Relaxed structures: Fe3CoPdNi7

Biaxial strain was applied to Fe3CoPdNi7 in the (001) plane. Positive strain is tensile. Indices refer to the conventional cell of the ordered crystal (Pmm2). On the tetragonal axes of the simpler crystal in which Co and Ni aren't told apart, (001) is of the type {001}. The atoms and the rest of the lattice relaxed, so that the only stress is the imposed one.

Fe3CoPdNi7 (Pmm2), -0.75% biaxial strain in the (001) plane, spin-polarized, relaxed in PBEsol (VASP):
{"group": "Pmm2", "cell": {"a": 3.5, "b": 3.54, "c": 10.583}, "sites": [["Co", "1c", 0.5, 0, 0.1577], ["Fe", "1a", 0, 0, 0.3305], ["Fe", "1a", 0, 0, 0.6706], ["Fe", "1a", 0, 0, 0.998], ["Ni", "1b", 0, 0.5, 0.1581], ["Ni", "1b", 0, 0.5, 0.5088], ["Ni", "1b", 0, 0.5, 0.8337], ["Ni", "1c", 0.5, 0, 0.5088], ["Ni", "1c", 0.5, 0, 0.8333], ["Ni", "1d", 0.5, 0.5, 0.6708], ["Ni", "1d", 0.5, 0.5, 0.9965], ["Pd", "1d", 0.5, 0.5, 0.3335]]}

Fe3CoPdNi7 (Pmm2), +0.75% biaxial strain in the (001) plane, spin-polarized, relaxed in PBEsol (VASP):
{"group": "Pmm2", "cell": {"a": 3.553, "b": 3.594, "c": 10.397}, "sites": [["Co", "1c", 0.5, 0, 0.1573], ["Fe", "1a", 0, 0, 0.3303], ["Fe", "1a", 0, 0, 0.6707], ["Fe", "1a", 0, 0, 0.998], ["Ni", "1b", 0, 0.5, 0.158], ["Ni", "1b", 0, 0.5, 0.509], ["Ni", "1b", 0, 0.5, 0.8336], ["Ni", "1c", 0.5, 0, 0.509], ["Ni", "1c", 0.5, 0, 0.8334], ["Ni", "1d", 0.5, 0.5, 0.6709], ["Ni", "1d", 0.5, 0.5, 0.9965], ["Pd", "1d", 0.5, 0.5, 0.3334]]}

Fe3CoPdNi7 (Pmm2), +1.5% biaxial strain in the (001) plane, spin-polarized, relaxed in PBEsol (VASP):
{"group": "Pmm2", "cell": {"a": 3.58, "b": 3.621, "c": 10.303}, "sites": [["Co", "1c", 0.5, 0, 0.1571], ["Fe", "1a", 0, 0, 0.3302], ["Fe", "1a", 0, 0, 0.6707], ["Fe", "1a", 0, 0, 0.998], ["Ni", "1b", 0, 0.5, 0.1579], ["Ni", "1b", 0, 0.5, 0.5091], ["Ni", "1b", 0, 0.5, 0.8336], ["Ni", "1c", 0.5, 0, 0.5091], ["Ni", "1c", 0.5, 0, 0.8334], ["Ni", "1d", 0.5, 0.5, 0.671], ["Ni", "1d", 0.5, 0.5, 0.9965], ["Pd", "1d", 0.5, 0.5, 0.3334]]}

Fe3CoPdNi7 (Pmm2), +1.5% biaxial strain in the (001) plane, other dimensions held, spin-polarized, relaxed in PBEsol (VASP):
{"group": "Pmm2", "cell": {"a": 3.58, "b": 3.621, "c": 10.49}, "sites": [["Co", "1c", 0.5, 0, 0.1573], ["Fe", "1a", 0, 0, 0.3302], ["Fe", "1a", 0, 0, 0.6706], ["Fe", "1a", 0, 0, 0.9981], ["Ni", "1b", 0, 0.5, 0.158], ["Ni", "1b", 0, 0.5, 0.509], ["Ni", "1b", 0, 0.5, 0.8337], ["Ni", "1c", 0.5, 0, 0.509], ["Ni", "1c", 0.5, 0, 0.8333], ["Ni", "1d", 0.5, 0.5, 0.6709], ["Ni", "1d", 0.5, 0.5, 0.9966], ["Pd", "1d", 0.5, 0.5, 0.3334]]}
